Relaxed structures from a DFT study of interstitial Cl in LiNbO3 (R3c)

They can include metastable forms and reference structures, such as a clean host or a free molecule. Learned potentials proposed many of the starting structures, and made any amorphous part.

A periodic cell (ClLi38Nb38O114, charge +4, atomic moments summing to 0.9 μB), relaxed in r2SCAN:
191
Lattice="7.7065 10.3818 4.6279 12.8441 -1.4831 -4.6279 -5.1376 11.8649 -4.6279" pbc="T T T"
O 8.456 8.865 -7.69
O 6.127 10.519 -7.66
O 8.582 11.67 -7.636
Li 7.763 13.369 -7.037
Li 10.366 8.829 -6.941
Li 5.083 8.885 -6.943
Nb 2.421 10.362 -6.559
Nb 7.809 10.13 -6.478
Nb 10.263 14.812 -6.258
Nb 10.282 5.916 -6.228
O 12.176 3.033 -5.367
O 11.977 5.766 -5.384
O 9.588 7.47 -5.374
O 11.82 9.002 -5.378
O 6.686 9.058 -5.359
O 4.121 10.028 -5.391
O -0.896 10.197 -5.372
O 6.731 12.035 -5.4
O 4.445 13.289 -5.365
O 9.197 13.445 -5.404
O 11.922 14.616 -5.371
O 9.585 16.361 -5.365
O 11.86 17.893 -5.374
O 9.302 4.554 -5.343
O 6.834 5.731 -5.346
O 4.465 7.444 -5.344
O 1.612 9.099 -5.345
O 9.319 10.233 -5.349
O 2 11.862 -5.335
O 12.142 11.905 -5.347
O 6.839 14.686 -5.348
Cl 5.225 11.98 -5.012
Li 10.297 2.941 -4.794
Li 2.569 7.42 -4.678
Li -0.041 11.824 -4.659
Li 7.737 7.371 -4.6
Li 12.836 7.442 -4.615
Li 10.237 11.864 -4.648
Li 12.784 16.261 -4.644
Li 7.702 16.406 -4.615
Nb 13.018 4.499 -4.054
Nb 10.309 0.024 -3.974
Li 2.608 10.364 -4.011
Nb 15.353 17.613 -4.038
Nb 10.265 17.745 -3.96
Nb 7.732 4.43 -3.905
Nb 5.197 8.849 -3.921
Nb -0.002 8.904 -3.912
Nb 10.242 8.903 -3.922
Nb -2.573 13.315 -3.927
Nb 2.44 13.317 -3.896
Nb 12.838 13.334 -3.91
Nb 7.774 13.502 -3.864
O 5.816 1.51 -3.058
O 10.995 1.565 -3.073
O 13.833 3.101 -3.067
O 11.219 4.396 -3.08
O 13.551 6.008 -3.067
O 1.01 7.55 -3.057
O 11.27 7.562 -3.06
O 8.573 8.7 -3.05
O 0.782 10.457 -3.063
O 10.931 10.451 -3.07
O -1.565 11.957 -3.054
O 8.684 12.012 -3.082
O 11.159 13.18 -3.052
O 3.276 14.835 -3.074
O 13.529 14.888 -3.061
O 0.995 16.395 -3.06
O 16.41 16.41 -3.052
O 3.462 17.58 -3.062
O 10.971 19.354 -3.13
O 8.622 -0.141 -3.046
O 3.592 3.085 -3.031
O 8.743 3.065 -2.993
O 6.067 4.235 -3.024
O 3.283 6.003 -3.049
O 8.403 5.978 -3.045
O 6.12 7.475 -3.038
O -1.659 8.721 -3.035
O 13.73 8.725 -3.028
O 3.442 8.807 -3.042
O 5.824 10.394 -3.025
O 16.111 10.441 -3.025
O 3.457 11.921 -3.027
O 13.835 11.982 -3.037
O 0.831 13.211 -3.02
O 6.114 13.239 -2.974
O 16.305 13.164 -3.046
O -1.919 14.863 -3.04
O 8.502 14.958 -3.004
O 6.178 16.441 -3.049
O 11.285 16.445 -3.047
O 8.615 17.648 -3.037
O 13.753 17.623 -3.035
Li 7.673 1.509 -2.403
Li -0.004 5.943 -2.394
Li 12.819 10.379 -2.366
Li 5.158 5.877 -2.29
Li 15.44 5.93 -2.31
Li 10.271 6.072 -2.326
Li 7.705 10.375 -2.323
Li 5.173 14.848 -2.309
Li 15.414 14.795 -2.292
Li -0.051 14.857 -2.268
Li 10.351 14.85 -2.252
Li 7.619 19.256 -2.319
Li 2.553 10.422 -1.908
Nb 10.474 3.208 -1.834
Nb 2.634 7.48 -1.657
Nb 2.597 16.217 -1.667
Nb 5.143 2.935 -1.618
Nb 0.021 2.984 -1.625
Nb 7.7 7.4 -1.591
Nb 12.832 7.422 -1.61
Nb 18.002 7.394 -1.598
Nb -0.03 11.849 -1.578
Nb 5.138 11.87 -1.622
Nb 10.213 11.877 -1.65
Nb 15.4 11.859 -1.603
Nb 7.722 16.347 -1.57
Nb 12.874 16.299 -1.601
Nb 5.122 20.741 -1.607
O 6.894 2.682 -0.78
O 11.833 6.049 -0.756
O 1.629 6.051 -0.765
O 14.51 7.22 -0.753
O 12.125 8.958 -0.754
O 9.263 10.504 -0.763
O 11.934 11.698 -0.76
O 4.247 16.122 -0.757
O 1.861 17.801 -0.751
O 1.877 0.042 -0.722
O 4.158 1.587 -0.712
O 1.684 2.765 -0.724
O 9.596 4.446 -0.72
O 4.493 4.47 -0.728
O 6.712 6.026 -0.726
O 4.254 7.232 -0.727
O 9.383 7.201 -0.739
O 7.019 8.936 -0.725
O 17.323 8.947 -0.729
O 1.91 8.956 -0.703
O 4.132 10.535 -0.697
O 14.419 10.492 -0.734
O 19.564 10.507 -0.746
O 1.639 11.672 -0.687
O 6.794 11.671 -0.733
O 17.092 11.68 -0.736
O 4.458 13.407 -0.745
O 9.598 13.409 -0.728
O 14.739 13.4 -0.712
O 1.57 14.931 -0.744
O 11.858 14.944 -0.736
O 6.741 14.978 -0.72
O 9.402 16.156 -0.704
O 7.044 17.898 -0.724
O 4.143 19.37 -0.741
O 1.697 20.567 -0.718
Li 15.422 8.873 -0.225
Li 7.72 4.414 -0.05
Li 2.627 4.405 -0.019
Li 5.144 8.915 0.023
Li 10.237 8.876 -0.008
Li 2.573 13.328 0.025
Li 7.702 13.346 0.008
Li 12.856 13.373 -0.009
Li 5.161 17.779 0.008
Nb 12.735 10.457 0.61
Nb 5.158 5.914 0.714
Nb 10.279 5.914 0.708
Nb 7.701 10.381 0.704
Nb 5.13 14.82 0.706
Nb 10.301 14.843 0.713
Nb 2.58 10.377 0.774
O 13.75 8.987 1.513
O 3.462 5.716 1.578
O 5.83 7.451 1.593
O 10.937 7.465 1.578
O 3.572 9.005 1.606
O 8.703 9.018 1.573
O 6.036 10.184 1.589
O 11.147 10.211 1.58
O 8.389 11.922 1.573
O 6.139 13.476 1.582
O 8.626 14.653 1.592
O 5.813 16.378 1.568
Li 7.727 7.402 2.237
Li 5.156 11.862 2.288
Li 10.255 11.869 2.318
Li 7.692 10.377 4.458

A periodic cell (ClLi38Nb38O114, charge -1), relaxed in r2SCAN:
191
Lattice="7.7065 10.3818 4.6279 12.8441 -1.4831 -4.6279 -5.1376 11.8649 -4.6279" pbc="T T T"
O 8.381 8.97 -7.67
O 6.111 10.485 -7.679
O 8.521 11.702 -7.667
Li 5.14 8.883 -6.926
Li 10.252 8.897 -6.919
Li 7.666 13.353 -6.934
Nb 10.323 5.955 -6.245
Nb 2.567 10.365 -6.225
Nb 7.693 10.4 -6.229
Nb 10.239 14.801 -6.234
O 12.136 3.038 -5.388
O 12.003 5.79 -5.374
O 4.416 7.485 -5.376
O 9.599 7.514 -5.386
O 1.575 8.99 -5.364
O 6.699 9.02 -5.364
O -0.882 10.22 -5.381
O 4.258 10.202 -5.368
O 6.793 14.64 -5.37
O 11.939 14.649 -5.361
O 11.836 17.913 -5.351
O 9.41 4.654 -5.266
O 6.785 5.91 -5.293
O 11.843 9.052 -5.34
O 9.353 10.218 -5.347
O 1.934 11.862 -5.28
O 6.981 11.925 -5.35
O 12.177 11.908 -5.32
O 9.263 13.442 -5.339
O 4.141 13.465 -5.337
O 9.558 16.322 -5.324
Li -0.009 11.994 -5.194
Li 12.894 7.429 -4.666
Li 12.837 -1.478 -4.622
Li 10.293 2.976 -4.604
Li 2.557 7.397 -4.62
Li 7.714 7.468 -4.602
Li 10.27 11.842 -4.612
Li 5.111 11.86 -4.614
Li 7.663 16.291 -4.626
Li 12.851 16.32 -4.614
Nb 7.716 4.468 -3.97
Nb 10.297 -0.018 -3.944
Nb 12.836 4.445 -3.928
Nb 0.018 8.918 -3.929
Nb 5.131 8.902 -3.929
Nb 10.248 8.861 -3.931
Nb -2.595 13.333 -3.874
Nb 7.686 13.339 -3.914
Nb 2.553 13.356 -3.92
Nb 12.813 13.388 -3.937
Nb 10.241 17.72 -3.905
Nb 15.428 17.816 -3.933
O 13.661 8.586 -3.246
O 8.608 -0.243 -3.074
O 10.931 1.54 -3.061
O 8.698 3.103 -3.083
O 6.042 4.162 -3.059
O 3.267 5.974 -3.065
O 8.367 6.015 -3.057
O 0.989 7.525 -3.065
O 3.453 8.71 -3.07
O 8.571 8.727 -3.054
O -1.663 8.757 -3.062
O 10.93 10.438 -3.068
O 16.08 10.493 -3.144
O 16.323 13.199 -3.06
O 13.505 14.937 -3.087
O 16.43 16.456 -3.051
O 3.439 17.606 -3.06
O 13.737 17.62 -3.059
O 3.57 3.072 -3.03
O 13.83 3.07 -3.042
O 11.17 4.26 -3.046
O 13.53 5.939 -3.038
O 6.105 7.541 -3.033
O 11.213 7.505 -3.029
O 0.705 10.414 -3.006
O 5.808 10.443 -3.043
O -1.641 11.966 -2.991
O 3.549 11.994 -3.024
O 8.665 11.975 -3.04
O 13.823 12.046 -2.978
O 0.879 13.196 -3.032
O 6.007 13.171 -3.038
O 11.159 13.161 -3.034
O -1.914 14.877 -2.98
O 3.257 14.884 -3.022
O 8.373 14.878 -3.042
O 0.973 16.442 -3.027
O 6.112 16.413 -3.048
O 11.241 16.385 -3.036
O 8.559 17.605 -3.032
O 10.966 19.253 -3.015
Li 12.839 10.36 -2.921
Li 7.596 1.472 -2.737
Li 15.42 14.88 -2.525
O 5.589 1.205 -2.41
Li 0.022 5.928 -2.315
Li 5.14 5.919 -2.31
Li 10.247 5.9 -2.303
Li 15.38 5.943 -2.281
Li 2.58 10.357 -2.314
Li 7.682 10.373 -2.3
Li -0.01 14.841 -2.301
Li 5.127 14.826 -2.303
Li 10.26 14.804 -2.281
Li 7.689 19.289 -2.34
Nb -0.007 11.865 -1.655
Nb 10.244 2.949 -1.608
Nb -0.003 2.976 -1.613
Nb 5.142 2.98 -1.58
Nb 2.572 7.392 -1.625
Nb 7.689 7.404 -1.603
Nb 12.797 7.397 -1.6
Nb 17.99 7.37 -1.633
Nb 10.261 11.829 -1.609
Nb 5.123 11.876 -1.611
Nb 15.382 12.04 -1.561
Nb 2.571 16.311 -1.606
Nb 7.699 16.318 -1.598
Nb 12.862 16.341 -1.595
Nb 5.147 20.8 -1.635
Cl 14.559 9.815 -1.111
O 14.879 13.842 -1.021
O 11.815 6.003 -0.756
O 1.918 8.95 -0.791
O 17.058 11.692 -0.761
O 1.871 0.065 -0.712
O 1.612 2.812 -0.679
O 6.791 2.842 -0.653
O 4.414 4.543 -0.708
O 9.559 4.493 -0.746
O 1.58 6.033 -0.744
O 6.697 6.041 -0.735
O 14.475 7.112 -0.725
O 4.243 7.243 -0.729
O 9.361 7.232 -0.722
O 17.359 8.93 -0.737
O 7.006 8.954 -0.735
O 4.131 10.492 -0.744
O 9.244 10.486 -0.742
O 19.543 10.505 -0.741
O 11.887 11.62 -0.688
O 1.647 11.697 -0.727
O 6.8 11.691 -0.729
O 4.451 13.419 -0.739
O 9.601 13.397 -0.739
O 6.708 14.936 -0.733
O 11.877 14.943 -0.733
O 1.578 14.958 -0.71
O 9.374 16.121 -0.733
O 4.248 16.156 -0.727
O 7.006 17.846 -0.727
O 1.89 17.853 -0.73
O 4.141 19.421 -0.741
O 1.684 20.577 -0.744
O 4.006 1.746 -0.601
O 12.092 8.835 -0.635
Li 12.975 13.358 -0.173
Li 2.549 4.441 0.018
Li 7.701 4.467 0.031
Li 5.139 8.89 -0.009
Li 10.262 8.906 0.042
Li 2.585 13.338 0.028
Li 7.715 13.344 0.005
Li 5.136 17.83 -0.005
Li 15.717 8.584 0.222
O 14.301 11.915 0.156
Nb 5.1 5.913 0.708
Nb 10.266 5.917 0.704
Nb 2.58 10.388 0.673
Nb 7.688 10.382 0.707
Nb 12.917 10.436 0.718
Nb 5.159 14.844 0.698
Nb 10.3 14.798 0.698
O 3.443 5.762 1.614
O 10.94 7.433 1.603
O 5.82 7.473 1.57
O 3.545 9.029 1.594
O 8.683 9.016 1.577
O 13.852 9.002 1.601
O 6.01 10.204 1.57
O 11.148 10.182 1.578
O 8.384 11.919 1.585
O 6.113 13.467 1.57
O 8.609 14.638 1.571
O 5.84 16.389 1.585
Li 7.721 7.405 2.318
Li 5.087 11.875 2.296
Li 10.291 11.85 2.341

A periodic cell (ClLi16Nb16O48, charge +1), relaxed in r2SCAN:
81
Lattice="-5.1376 -8.8986 0 -10.2753 0 0 -5.1376 -2.9662 -9.2559" pbc="T T T"
Nb -12.873 -10.376 -8.551
Nb -17.995 -10.328 -8.607
Nb -15.422 -5.92 -8.57
Nb -10.229 -5.918 -8.579
O -14.654 -10.573 -7.875
O -9.373 -10.555 -7.738
O -17.283 -8.82 -7.693
O -12.203 -8.833 -7.654
O -14.43 -7.254 -7.675
O -9.294 -7.295 -7.663
O -11.967 -6.078 -7.7
O -6.829 -6.082 -7.67
O -14.711 -4.369 -7.706
O -9.634 -4.382 -7.716
O -11.887 -2.85 -7.679
O -6.732 -2.837 -7.672
Li -10.266 -8.938 -6.953
Li -15.413 -8.801 -7
Li -12.856 -4.413 -6.961
Li -7.752 -4.435 -7.016
Nb -7.67 -7.401 -6.26
Nb -12.753 -7.279 -6.323
Nb -5.092 -3.005 -6.294
Nb -10.423 -2.875 -6.322
Cl -13.517 -10.483 -5.483
O -8.57 -3.439 -5.527
O -16.24 -10.287 -5.355
O -10.712 -10.273 -5.437
O -13.883 -8.657 -5.386
O -16.292 -7.55 -5.357
O -13.525 -5.859 -5.358
O -11.259 -4.281 -5.378
O -13.699 -3.183 -5.386
O -8.637 -8.757 -5.334
O -11.156 -7.565 -5.348
O -8.408 -5.924 -5.32
O -6.096 -4.254 -5.279
Li -15.38 -5.924 -4.615
Li -10.299 -5.857 -4.631
Li -2.637 -1.509 -4.638
Li -6.745 -1.833 -4.157
Nb -15.484 -8.872 -3.87
Nb -10.162 -8.81 -3.94
Nb -7.73 -4.57 -3.899
Nb -12.853 -4.422 -3.915
O -11.877 -9.175 -3.09
O -11.844 -5.803 -3.075
O -9.422 -4.609 -3.053
O -6.87 -9.025 -3.015
O -14.726 -7.349 -3.039
O -9.546 -7.307 -3.02
O -6.716 -5.888 -3.034
O -4.251 -4.629 -3.041
O -12.167 -2.885 -3.043
O -4.157 -1.363 -3.049
O -7.085 -3.031 -2.944
O -9.402 -1.292 -2.909
Li -12.801 -7.452 -2.416
Li -10.294 -2.951 -2.299
Li -7.713 -7.41 -2.227
Li -5.141 -3.001 -2.239
Nb -10.293 -5.901 -1.601
Nb -5.142 -5.936 -1.601
Nb -7.736 -1.468 -1.591
Nb -2.584 -1.471 -1.617
O -11.293 -7.293 -0.788
O -13.523 -8.809 -0.748
O -8.393 -8.83 -0.75
O -6.152 -7.283 -0.713
O -13.733 -6.076 -0.722
O -8.612 -6.079 -0.735
O -10.986 -4.367 -0.723
O -5.834 -4.403 -0.739
O -3.581 -2.859 -0.737
O -8.723 -2.839 -0.72
O -6.054 -1.673 -0.739
O -11.203 -1.645 -0.719
Li -10.28 -8.882 -0.057
Li -7.713 -4.433 -0.053
Li -5.146 -8.879 -0.02
Li -2.572 -4.428 0

A periodic cell (ClLi16Nb16O48, charge +5), relaxed in r2SCAN:
81
Lattice="-5.1376 -8.8986 0 -10.2753 0 0 -5.1376 -2.9662 -9.2559" pbc="T T T"
Li -10.289 -3.002 -9.187
Nb -12.974 -10.123 -8.732
Cl -5.441 -3.371 -8.67
Nb -15.493 -6.367 -8.647
Nb -18.004 -10.436 -8.513
Nb -10.236 -5.934 -8.539
O -6.626 -3.002 -7.761
O -14.464 -10.621 -7.677
O -11.966 -6.176 -7.668
O -6.787 -6.13 -7.653
O -14.928 -4.311 -7.737
O -11.855 -2.873 -7.651
O -17.342 -8.888 -7.646
O -12.12 -8.891 -7.622
O -14.435 -7.441 -7.601
O -9.274 -7.312 -7.645
O -9.589 -4.416 -7.621
O -9.414 -10.676 -7.51
Li -15.468 -9.038 -6.956
Li -10.261 -8.913 -7.048
Li -7.727 -4.587 -6.854
Li -12.672 -4.492 -6.883
Nb -7.752 -7.457 -6.219
Nb -12.827 -7.357 -6.221
Nb -10.225 -2.998 -6.238
Nb -5.062 -2.852 -5.912
O -16.075 -10.327 -5.402
O -13.535 -5.837 -5.383
O -13.783 -8.788 -5.332
O -8.73 -8.796 -5.298
O -16.322 -7.608 -5.349
O -11.153 -7.535 -5.281
O -8.362 -5.876 -5.348
O -11.291 -4.308 -5.313
O -6.086 -4.298 -5.31
O -8.578 -3.164 -5.333
O -11.074 -10.277 -5.235
O -13.664 -3.069 -5.171
Li -10.234 -5.845 -4.752
Li -17.888 -10.289 -4.689
Li -5.142 -5.936 -4.613
Li -7.777 -1.524 -4.551
Nb -15.361 -8.898 -4.099
Nb -10.394 -8.784 -3.942
Nb -7.731 -4.481 -3.893
Nb -12.785 -4.427 -3.843
O -6.733 -9.209 -2.978
O -14.808 -7.425 -2.982
O -9.506 -7.399 -2.955
O -11.86 -5.906 -3.023
O -6.712 -5.809 -3.023
O -9.416 -4.677 -3.04
O -4.217 -4.667 -3.014
O -7.09 -2.908 -2.984
O -4.248 -1.393 -3.024
O -9.298 -1.289 -2.97
O -11.945 -9.043 -2.941
O -12.117 -2.975 -2.853
Li -7.572 -7.475 -2.489
Li -10.193 -2.974 -2.549
Li -12.946 -7.437 -2.286
Li -5.231 -3.03 -2.274
Nb -2.847 -1.418 -1.772
Nb -10.353 -6.077 -1.732
Li -15.336 -8.741 -1.611
Nb -5.135 -5.888 -1.612
Nb -7.713 -1.528 -1.571
O -6.193 -7.322 -0.759
O -13.585 -8.864 -0.701
O -8.398 -8.826 -0.719
O -11.271 -7.313 -0.67
O -13.789 -6.184 -0.676
O -8.658 -5.944 -0.674
O -11.085 -4.478 -0.735
O -5.816 -4.378 -0.716
O -3.558 -2.831 -0.688
O -6.06 -1.685 -0.672
O -8.818 -2.815 -0.637
O -11.132 -1.426 -0.421
Li -2.706 -4.509 -0.006
Li -7.63 -4.304 -0.019

A periodic cell (ClLi16Nb16O48, charge +5), relaxed in r2SCAN:
81
Lattice="-5.1376 -8.8986 0 -10.2753 0 0 -5.1376 -2.9662 -9.2559" pbc="T T T"
Li -10.216 -11.785 -9.197
Li -17.949 -7.497 -9.195
Li -10.366 -2.952 -9.194
Nb -17.972 -10.376 -8.694
Nb -12.861 -10.343 -8.48
Nb -10.297 -5.962 -8.481
Nb -15.366 -5.928 -8.481
O -9.299 -10.643 -7.614
O -14.488 -10.527 -7.572
O -17.399 -8.887 -7.604
O -12.069 -8.813 -7.618
O -14.437 -7.384 -7.617
O -9.333 -7.286 -7.569
O -12.019 -6.058 -7.618
O -6.794 -6.134 -7.625
O -14.707 -4.444 -7.563
O -9.605 -4.4 -7.622
O -6.713 -2.827 -7.624
O -11.835 -2.743 -7.606
Li -10.172 -8.986 -7.064
Li -15.527 -8.939 -7.052
Li -12.817 -4.33 -7.06
Li -7.702 -4.447 -6.842
Nb -12.844 -7.418 -6.43
Li -17.983 -10.377 -6.164
Nb -7.686 -7.36 -6.21
Nb -10.251 -3.011 -6.211
Nb -5.194 -2.96 -6.207
O -16.116 -10.336 -5.286
O -10.908 -10.296 -5.315
O -13.688 -8.837 -5.321
O -8.694 -8.793 -5.295
O -16.321 -7.666 -5.299
O -11.206 -7.428 -5.305
O -13.658 -5.986 -5.316
O -8.392 -5.868 -5.309
O -11.329 -4.291 -5.307
O -6.152 -4.334 -5.319
O -8.601 -3.156 -5.3
O -13.743 -3.121 -5.271
Li -5.293 -5.984 -4.583
Li -10.244 -5.77 -4.576
Li -7.59 -1.584 -4.573
Nb -15.121 -8.901 -4.081
Nb -10.409 -8.637 -4.08
Nb -13 -4.71 -4.081
Nb -7.7 -4.442 -3.891
Cl -2.567 -1.495 -3.836
O -6.944 -9.278 -3.057
O -12.257 -2.706 -3.061
O -3.913 -1.388 -3.062
O -11.889 -9.115 -3.019
O -14.773 -7.4 -3.011
O -9.576 -7.361 -2.993
O -11.866 -5.756 -3.009
O -6.712 -5.814 -3.002
O -9.386 -4.642 -3.006
O -4.256 -4.619 -2.996
O -7.022 -2.911 -2.996
O -9.286 -1.373 -2.996
Li -12.839 -7.423 -2.301
Li -7.76 -7.308 -2.254
Li -10.144 -2.974 -2.253
Li -5.199 -3.072 -2.244
Nb -5.193 -5.957 -1.578
Nb -10.272 -5.87 -1.577
Nb -7.663 -1.505 -1.578
Nb -2.571 -1.478 -1.129
O -13.52 -8.855 -0.741
O -11.266 -7.282 -0.746
O -6.188 -7.334 -0.723
O -13.763 -6.116 -0.729
O -8.615 -6.114 -0.654
O -5.81 -4.396 -0.665
O -10.966 -4.336 -0.712
O -8.705 -2.838 -0.67
O -5.984 -1.689 -0.702
O -8.496 -8.82 -0.592
O -3.528 -2.939 -0.59
O -11.103 -1.584 -0.586
Li -7.706 -4.444 -0.189

A periodic cell (ClLi38Nb38O114, charge +5), relaxed in r2SCAN:
191
Lattice="7.7065 10.3818 4.6279 12.8441 -1.4831 -4.6279 -5.1376 11.8649 -4.6279" pbc="T T T"
O 8.584 8.893 -7.823
O 8.629 11.881 -7.79
O 6.174 10.476 -7.626
Li 5.079 8.918 -7.174
Li 7.726 13.527 -7.028
Li 10.417 8.832 -6.939
Nb 8.003 10.387 -6.928
Nb 2.559 10.343 -6.254
Nb 10.285 5.959 -6.228
Nb 10.25 14.831 -6.244
O 9.28 4.586 -5.355
O 6.813 5.773 -5.356
O 4.347 7.384 -5.406
O 9.579 7.503 -5.373
O 11.811 9.052 -5.38
O 9.241 10.244 -5.414
O 12.144 11.93 -5.359
O 9.196 13.431 -5.391
O 4.117 13.474 -5.376
O 11.92 14.623 -5.366
O 11.834 17.897 -5.359
O 12.147 3.039 -5.338
O 11.944 5.78 -5.334
O 1.584 9.001 -5.343
O 4.282 10.121 -5.336
O -0.867 10.201 -5.35
O 1.934 11.896 -5.342
O 6.8 14.557 -5.349
O 9.566 16.346 -5.336
O 6.86 9.179 -5.187
O 6.91 11.556 -5.169
Li 2.377 7.313 -4.652
Li 0.075 11.812 -4.668
Li 4.905 11.894 -4.667
Li 10.223 11.855 -4.66
Li 12.743 16.26 -4.727
Li 10.286 2.984 -4.64
Li 12.863 7.438 -4.606
Li 7.667 16.379 -4.644
Li 7.788 7.306 -4.543
Cl 7.259 10.351 -4.257
Nb 4.828 8.591 -4.07
Nb -2.343 13.405 -4.097
Nb 15.354 17.627 -4.059
Nb 10.276 0.037 -3.954
Nb 12.802 13.278 -3.967
Nb 7.745 4.439 -3.948
Nb 12.822 4.485 -3.909
Nb 0.006 8.905 -3.902
Nb 10.304 8.9 -3.938
Nb 2.558 13.342 -3.94
Nb 7.766 13.488 -3.873
Nb 10.253 17.774 -3.916
O 6.078 10.328 -3.262
O 5.847 1.553 -3.06
O 13.856 3.129 -3.053
O 6.039 4.292 -3.051
O 3.25 6.032 -3.064
O 8.372 6.002 -3.059
O 6.081 7.572 -3.083
O 8.585 8.738 -3.05
O 10.925 10.474 -3.084
O 3.636 11.973 -3.09
O 6.055 13.129 -3.061
O 0.892 13.173 -3.052
O -1.87 14.907 -3.064
O 13.558 14.884 -3.089
O 1.005 16.437 -3.06
O 6.161 16.44 -3.068
O 11.301 16.43 -3.07
O 16.419 16.428 -3.066
O 8.659 -0.207 -3.01
O 10.989 1.506 -3.008
O 3.576 3.096 -3.043
O 8.712 3.078 -3.049
O 11.16 4.262 -3.017
O 13.519 6.013 -3.039
O 0.984 7.535 -3.033
O 11.255 7.569 -3.04
O -1.666 8.712 -3.03
O 13.751 8.73 -3.049
O 3.366 8.768 -2.995
O 0.677 10.466 -3.037
O 16.102 10.453 -3.047
O -1.617 12.01 -3.039
O 8.652 12.001 -3.033
O 13.835 11.996 -3.036
O 11.156 13.194 -3.045
O 16.324 13.174 -3.022
O 3.278 14.868 -3.029
O 8.453 14.932 -2.996
O 3.468 17.611 -3.04
O 8.595 17.623 -3.017
O 13.807 17.696 -2.963
O 10.945 19.327 -3.045
Li 7.722 1.453 -2.321
Li 0.006 5.94 -2.294
Li 15.403 5.939 -2.318
Li 5.119 5.956 -2.275
Li 10.278 5.95 -2.292
Li 2.573 10.432 -2.265
Li 12.839 10.369 -2.301
Li 15.472 14.787 -2.323
Li 0.004 14.872 -2.319
Li 5.179 14.877 -2.337
Li 7.706 19.297 -2.31
Li 10.294 14.869 -2.238
Li 7.887 10.377 -1.947
Nb 5.211 3.054 -1.675
Nb 2.602 16.237 -1.651
Nb 12.914 16.151 -1.721
Nb 0.015 3.01 -1.598
Nb 10.245 2.979 -1.608
Nb 2.526 7.39 -1.558
Nb 7.691 7.415 -1.605
Nb 12.861 7.432 -1.595
Nb 17.949 7.392 -1.61
Nb 0.016 11.87 -1.629
Nb 10.304 11.884 -1.595
Nb 15.415 11.854 -1.603
Nb 5.103 11.996 -1.568
Nb 7.668 16.355 -1.574
Nb 5.168 20.751 -1.605
O 1.922 0.078 -0.759
O 4.235 1.584 -0.769
O 1.715 2.815 -0.771
O 4.163 10.526 -0.797
O 6.802 11.676 -0.766
O 6.677 14.954 -0.752
O 4.146 19.384 -0.769
O 6.831 2.787 -0.718
O 4.455 4.499 -0.731
O 9.593 4.499 -0.711
O 1.546 6.03 -0.718
O 6.688 6.064 -0.75
O 11.83 6.077 -0.745
O 4.224 7.224 -0.731
O 9.356 7.236 -0.725
O 14.525 7.226 -0.72
O 17.319 8.93 -0.69
O 1.879 8.961 -0.713
O 7.032 8.979 -0.739
O 12.183 8.982 -0.738
O 9.313 10.528 -0.702
O 14.446 10.501 -0.719
O 19.566 10.519 -0.743
O 1.668 11.701 -0.732
O 11.971 11.692 -0.734
O 17.101 11.675 -0.697
O 4.403 13.439 -0.687
O 9.611 13.416 -0.719
O 14.743 13.416 -0.738
O 1.569 14.943 -0.743
O 11.864 14.95 -0.736
O 4.236 16.148 -0.714
O 9.352 16.106 -0.727
O 1.838 17.817 -0.733
O 7.004 17.881 -0.702
O 1.666 20.551 -0.745
Li 2.551 4.477 0.017
Li 7.698 4.485 0.006
Li 5.129 8.903 -0.031
Li 10.29 8.918 0.005
Li 15.425 8.879 0.002
Li 12.855 13.327 -0.001
Li 7.706 13.357 0.002
Li 5.142 17.824 0.015
Li 2.548 13.364 0.069
Nb 5.128 5.936 0.721
Nb 10.277 5.952 0.71
Nb 2.578 10.387 0.703
Nb 7.689 10.395 0.724
Nb 12.859 10.387 0.715
Nb 10.274 14.839 0.727
Nb 5.163 14.875 0.752
O 3.46 5.751 1.615
O 5.821 7.478 1.572
O 10.966 7.493 1.573
O 3.578 9.028 1.57
O 13.864 9.026 1.609
O 8.686 9.058 1.622
O 6.043 10.223 1.631
O 11.19 10.198 1.58
O 8.372 11.931 1.598
O 6.142 13.489 1.582
O 8.597 14.672 1.589
O 5.847 16.4 1.612
Li 7.716 7.427 2.235
Li 10.272 11.866 2.202
Li 5.154 11.88 2.304
Li 7.718 10.367 3.82
